Relaxed structures: YScGe2

One point defect at a time was put into YScGe2: Ge vacancy (next to 2 Ge, 4 Sc and 3 Y); Ge vacancy (next to 2 Ge, 3 Sc and 4 Y); Sc-on-Y antisite. The perfect cell has 32 atoms. Its lattice was held, and the atoms relaxed.

YScGe2 (Pmc21), relaxed in PBEsol:
{"group": "Pmc2_1", "cell": {"a": 3.817, "b": 5.563, "c": 7.671}, "sites": [["Ge", "2a", 0, 0.3984, 0.1385], ["Ge", "2b", 0.5, 0.1058, 0.2227], ["Sc", "2b", 0.5, 0.3704, 0.8621], ["Y", "2a", 0, 0.1304, 0.5004]]}

A neutral Ge vacancy (next to 2 Ge, 4 Sc and 3 Y) in YScGe2 (Pmc21), 32-atom cell, relaxed in r2SCAN:
31
Lattice="-7.6971 5.6175 0 7.6971 5.6175 0 0 5.6175 -7.7536" pbc="T T T"
Y 0 6.315 -7.748
Ge -3.837 8.987 -6.681
Ge 3.837 8.987 -6.681
Ge 0 14.591 -6.732
Ge 0 8.937 -6.602
Ge -5.77 10.604 -6.029
Ge -1.908 10.628 -6.002
Ge 1.908 10.628 -6.002
Ge 5.77 10.604 -6.029
Sc -2.059 7.666 -4.979
Sc 2.059 7.666 -4.979
Sc -1.92 13.306 -4.939
Sc 1.92 13.306 -4.939
Y 0 4.903 -3.845
Y 0 10.371 -3.812
Y -3.874 10.528 -3.839
Y 3.874 10.528 -3.839
Ge 0 2.214 -2.809
Ge -3.881 7.868 -2.812
Ge 3.881 7.868 -2.812
Ge -1.845 6.445 -2.228
Ge 1.845 6.445 -2.228
Ge -5.791 6.184 -2.143
Ge 5.791 6.184 -2.143
Sc -1.918 3.536 -1.064
Sc 1.918 3.536 -1.064
Sc -2.043 9.169 -1.038
Sc 2.043 9.169 -1.038
Y -3.81 6.332 -0.033
Y 0 6.333 -0.011
Y 3.81 6.332 -0.033

A neutral Ge vacancy (next to 2 Ge, 4 Sc and 3 Y) in YScGe2 (Pmc21), 32-atom cell, relaxed in PBEsol:
31
Lattice="-7.6349 5.5634 0 7.6349 5.5634 0 0 5.5634 -7.6706" pbc="T T T"
Y 0 6.258 -7.669
Ge -3.805 8.9 -6.606
Ge 3.805 8.9 -6.606
Ge 0 14.453 -6.65
Ge 0 8.855 -6.543
Ge -5.722 10.511 -5.972
Ge 5.722 10.511 -5.972
Ge -1.892 10.527 -5.931
Ge 1.892 10.527 -5.931
Sc -2.028 7.594 -4.921
Sc 2.028 7.594 -4.921
Sc -1.906 13.178 -4.884
Sc 1.906 13.178 -4.884
Y 0 4.853 -3.818
Y 0 10.245 -3.758
Y -3.849 10.428 -3.802
Y 3.849 10.428 -3.802
Ge 0 2.194 -2.777
Ge -3.849 7.794 -2.778
Ge 3.849 7.794 -2.778
Ge -1.82 6.366 -2.2
Ge 1.82 6.366 -2.2
Ge -5.741 6.126 -2.127
Ge 5.741 6.126 -2.127
Sc -1.902 3.511 -1.056
Sc 1.902 3.511 -1.056
Sc -2.016 9.079 -1.029
Sc 2.016 9.079 -1.029
Y -3.775 6.27 -0.034
Y 0 6.273 -0.003
Y 3.775 6.27 -0.034

A neutral Ge vacancy (next to 2 Ge, 3 Sc and 4 Y) in YScGe2 (Pmc21), 32-atom cell, relaxed in r2SCAN:
31
Lattice="-7.6971 5.6175 0 7.6971 5.6175 0 0 5.6175 -7.7536" pbc="T T T"
Y -0.014 6.346 -7.752
Y -3.835 11.964 -7.752
Ge -3.857 9.006 -6.691
Ge -0.034 8.994 -6.669
Ge 3.883 8.994 -6.669
Ge 0.008 14.624 -6.691
Ge 1.924 10.644 -6.063
Ge -1.94 10.648 -6.003
Ge 5.789 10.648 -6.003
Ge -5.773 10.653 -5.984
Sc 1.924 7.739 -4.979
Sc 1.924 13.32 -4.971
Sc -1.935 7.73 -4.904
Sc -1.914 13.347 -4.904
Y -0.007 10.487 -3.869
Y 3.855 10.487 -3.869
Y 0.041 4.928 -3.807
Y -3.89 10.545 -3.807
Ge 0.029 2.243 -2.811
Ge 0.061 7.796 -2.804
Ge 3.787 7.796 -2.804
Ge -3.877 7.86 -2.811
Ge -1.931 6.251 -2.161
Ge 5.779 6.251 -2.161
Ge -5.773 6.205 -2.141
Sc -1.937 3.531 -1.115
Sc -1.911 9.148 -1.115
Sc 1.924 9.152 -1.118
Sc 1.924 3.418 -0.994
Y 0.014 6.335 -0.058
Y 3.835 6.335 -0.058

A neutral Ge vacancy (next to 2 Ge, 3 Sc and 4 Y) in YScGe2 (Pmc21), 32-atom cell, relaxed in PBEsol:
31
Lattice="-7.6349 5.5634 0 7.6349 5.5634 0 0 5.5634 -7.6706" pbc="T T T"
Ge -3.821 8.911 -6.612
Ge -0.035 8.907 -6.598
Ge 3.852 8.907 -6.598
Ge 0.004 14.474 -6.612
Ge 1.909 10.54 -5.997
Ge -5.726 10.547 -5.938
Ge -1.923 10.555 -5.941
Ge 5.741 10.555 -5.941
Sc 1.909 7.657 -4.93
Sc 1.909 13.189 -4.913
Sc -1.913 7.654 -4.849
Sc -1.905 13.217 -4.849
Y 0.044 4.882 -3.776
Y -3.861 10.446 -3.776
Y -0.005 10.386 -3.828
Y 3.823 10.386 -3.828
Ge 0.027 2.227 -2.775
Ge 0.076 7.721 -2.767
Ge 3.741 7.721 -2.767
Ge -3.844 7.79 -2.775
Ge -5.726 6.143 -2.122
Ge -1.913 6.189 -2.144
Ge 5.73 6.189 -2.144
Sc -1.927 3.499 -1.101
Sc -1.891 9.063 -1.101
Sc 1.909 9.071 -1.085
Sc 1.909 3.394 -0.985
Y 0.016 6.271 -0.059
Y 3.802 6.271 -0.059
Y -0.015 0.721 -0.003
Y -3.802 6.284 -0.003

A neutral Sc-on-Y antisite in YScGe2 (Pmc21), 32-atom cell, relaxed in r2SCAN:
32
Lattice="-7.6971 5.6175 0 7.6971 5.6175 0 0 5.6175 -7.7536" pbc="T T T"
Y -3.852 11.981 -7.742
Y 0 11.963 -7.746
Y 3.852 11.981 -7.742
Ge 0 8.915 -6.717
Ge -3.869 9.02 -6.682
Ge 3.869 9.02 -6.682
Ge 0 14.633 -6.694
Ge -1.922 10.621 -6.03
Ge 1.922 10.621 -6.03
Ge -5.812 10.676 -6.049
Ge 5.812 10.676 -6.049
Sc -1.922 7.701 -4.961
Sc 1.922 7.701 -4.961
Sc -1.919 13.317 -4.949
Sc 1.919 13.317 -4.949
Y 0 4.878 -3.86
Y -3.848 10.513 -3.874
Y 0 10.488 -3.874
Y 3.848 10.513 -3.874
Ge 0 2.227 -2.798
Ge 0 7.844 -2.81
Ge -3.856 7.854 -2.806
Ge 3.856 7.854 -2.806
Ge -5.809 6.214 -2.103
Ge -1.929 6.216 -2.14
Ge 1.929 6.216 -2.14
Ge 5.809 6.214 -2.103
Sc -1.916 3.521 -1.064
Sc 1.916 3.521 -1.064
Sc -1.906 9.166 -1.072
Sc 1.906 9.166 -1.072
Sc 0 0.714 -0.003

A neutral Sc-on-Y antisite in YScGe2 (Pmc21), 32-atom cell, relaxed in PBEsol:
32
Lattice="-7.6349 5.5634 0 7.6349 5.5634 0 0 5.5634 -7.6706" pbc="T T T"
Y 0 11.846 -7.669
Y -3.819 11.863 -7.662
Y 3.819 11.863 -7.662
Ge 0 8.829 -6.639
Ge -3.839 8.928 -6.605
Ge 3.839 8.928 -6.605
Ge 0 14.486 -6.617
Ge -1.903 10.52 -5.971
Ge 1.903 10.52 -5.971
Ge -5.764 10.579 -5.99
Ge 5.764 10.579 -5.99
Sc -1.909 7.626 -4.902
Sc 1.909 7.626 -4.902
Sc -1.901 13.187 -4.892
Sc 1.901 13.187 -4.892
Y 0 4.834 -3.824
Y -3.816 10.414 -3.837
Y 0 10.39 -3.834
Y 3.816 10.414 -3.837
Ge 0 2.212 -2.76
Ge -3.826 7.782 -2.77
Ge 0 7.772 -2.775
Ge 3.826 7.782 -2.77
Ge -5.759 6.15 -2.085
Ge 5.759 6.15 -2.085
Ge -1.914 6.151 -2.123
Ge 1.914 6.151 -2.123
Sc -1.892 9.076 -1.058
Sc 1.892 9.076 -1.058
Sc -1.903 3.489 -1.049
Sc 1.903 3.489 -1.049
Sc 0 0.707 -0.009
